Relaxed structures: In2SbAs

Biaxial strain was applied to In2SbAs in the (0001) plane. Positive strain is tensile. Indices refer to the conventional cell of the ordered crystal (R3m). On the cubic axes of the simpler crystal in which Sb and As aren't told apart, (0001) is of the type {111}. The atoms and the rest of the lattice relaxed, so that the only stress is the imposed one.

In2SbAs (R3m), -2.4% biaxial strain in the (0001) plane, relaxed in PBEsol (VASP):
{"group": "R3m", "cell": {"a": 4.353, "c": 22.22}, "sites": [["As", "3a", 0, 0, 0.1245], ["In", "3a", 0, 0, 0.0062], ["In", "3a", 0, 0, 0.4963], ["Sb", "3a", 0, 0, 0.623]]}

In2SbAs (R3m), -1.2% biaxial strain in the (0001) plane, relaxed in PBEsol (VASP):
{"group": "R3m", "cell": {"a": 4.407, "c": 22.049}, "sites": [["As", "3a", 0, 0, 0.875], ["In", "3a", 0, 0, 0.5042], ["In", "3a", 0, 0, 0.9945], ["Sb", "3a", 0, 0, 0.3763]]}

In2SbAs (R3m), +1.2% biaxial strain in the (0001) plane, relaxed in PBEsol (VASP):
{"group": "R3m", "cell": {"a": 4.514, "c": 21.72}, "sites": [["As", "3a", 0, 0, 0.1259], ["In", "3a", 0, 0, 0.0043], ["In", "3a", 0, 0, 0.4949], ["Sb", "3a", 0, 0, 0.625]]}

In2SbAs (R3m), +2.4% biaxial strain in the (0001) plane, relaxed in PBEsol (VASP):
{"group": "R3m", "cell": {"a": 4.567, "c": 21.559}, "sites": [["As", "3a", 0, 0, 0.1263], ["In", "3a", 0, 0, 0.0037], ["In", "3a", 0, 0, 0.4944], ["Sb", "3a", 0, 0, 0.6256]]}

In2SbAs (R3m), +2.4% biaxial strain in the (0001) plane, other dimensions held, relaxed in PBEsol (VASP):
{"group": "R3m", "cell": {"a": 4.567, "c": 21.883}, "sites": [["As", "3a", 0, 0, 0.1257], ["In", "3a", 0, 0, 0.0041], ["In", "3a", 0, 0, 0.4949], ["Sb", "3a", 0, 0, 0.6252]]}
